Relaxed structures: GaAl

In GaAl, every Ga atom was replaced by Zn, Ge or In. Each began in the structure of GaAl, and the atoms and the lattice relaxed within its symmetry.

GaAl (Cmmm), unstable to distortion according to a learned potential, relaxed in PBEsol (ABINIT):
{"group": "Cmmm", "cell": {"a": 2.784, "b": 4.961, "c": 4.965}, "sites": [["Al", "2c", 0, 0.5, 0.5], ["Ga", "2a", 0, 0, 0]]}

GaAl (Cmmm), unstable to distortion according to a learned potential, relaxed in optB86b-vdW (VASP):
{"group": "Cmmm", "cell": {"a": 2.795, "b": 5.017, "c": 5.025}, "sites": [["Al", "2c", 0, 0.5, 0.5], ["Ga", "2a", 0, 0, 0]]}

GaAl (Cmmm), unstable to distortion according to a learned potential, relaxed in LDA (CP2K):
{"group": "Cmmm", "cell": {"a": 2.733, "b": 4.957, "c": 4.939}, "sites": [["Al", "2c", 0, 0.5, 0.5], ["Ga", "2a", 0, 0, 0]]}

ZnAl (Cmmm), unstable to distortion according to a learned potential, relaxed in PBEsol (ABINIT):
{"group": "Cmmm", "cell": {"a": 2.635, "b": 5.035, "c": 4.782}, "sites": [["Al", "2c", 0, 0.5, 0.5], ["Zn", "2a", 0, 0, 0]]}

ZnAl (Cmmm), unstable to distortion according to a learned potential, relaxed in optB86b-vdW (VASP):
{"group": "Cmmm", "cell": {"a": 2.644, "b": 5.105, "c": 4.845}, "sites": [["Al", "2c", 0, 0.5, 0.5], ["Zn", "2a", 0, 0, 0]]}

ZnAl (Cmmm), unstable to distortion according to a learned potential, relaxed in LDA (CP2K):
{"group": "Cmmm", "cell": {"a": 2.585, "b": 5.005, "c": 4.753}, "sites": [["Al", "2c", 0, 0.5, 0.5], ["Zn", "2a", 0, 0, 0]]}

GeAl (Cmmm), unstable to distortion according to a learned potential, relaxed in PBEsol (ABINIT):
{"group": "Cmmm", "cell": {"a": 2.849, "b": 5.023, "c": 4.864}, "sites": [["Al", "2c", 0, 0.5, 0.5], ["Ge", "2a", 0, 0, 0]]}

GeAl (Cmmm), unstable to distortion according to a learned potential, relaxed in optB86b-vdW (VASP):
{"group": "Cmmm", "cell": {"a": 2.862, "b": 5.084, "c": 4.921}, "sites": [["Al", "2c", 0, 0.5, 0.5], ["Ge", "2a", 0, 0, 0]]}

GeAl (Cmmm), unstable to distortion according to a learned potential, relaxed in LDA (CP2K):
{"group": "Cmmm", "cell": {"a": 2.815, "b": 5.012, "c": 4.832}, "sites": [["Al", "2c", 0, 0.5, 0.5], ["Ge", "2a", 0, 0, 0]]}

InAl (Cmmm), unstable to distortion according to a learned potential, relaxed in PBEsol (ABINIT):
{"group": "Cmmm", "cell": {"a": 3.046, "b": 5.316, "c": 5.324}, "sites": [["Al", "2c", 0, 0.5, 0.5], ["In", "2a", 0, 0, 0]]}

InAl (Cmmm), unstable to distortion according to a learned potential, relaxed in optB86b-vdW (VASP):
{"group": "Cmmm", "cell": {"a": 3.08, "b": 5.374, "c": 5.384}, "sites": [["Al", "2c", 0, 0.5, 0.5], ["In", "2a", 0, 0, 0]]}

InAl (Cmmm), unstable to distortion according to a learned potential, relaxed in LDA (CP2K):
{"group": "Cmmm", "cell": {"a": 2.996, "b": 5.307, "c": 5.303}, "sites": [["Al", "2c", 0, 0.5, 0.5], ["In", "2a", 0, 0, 0]]}
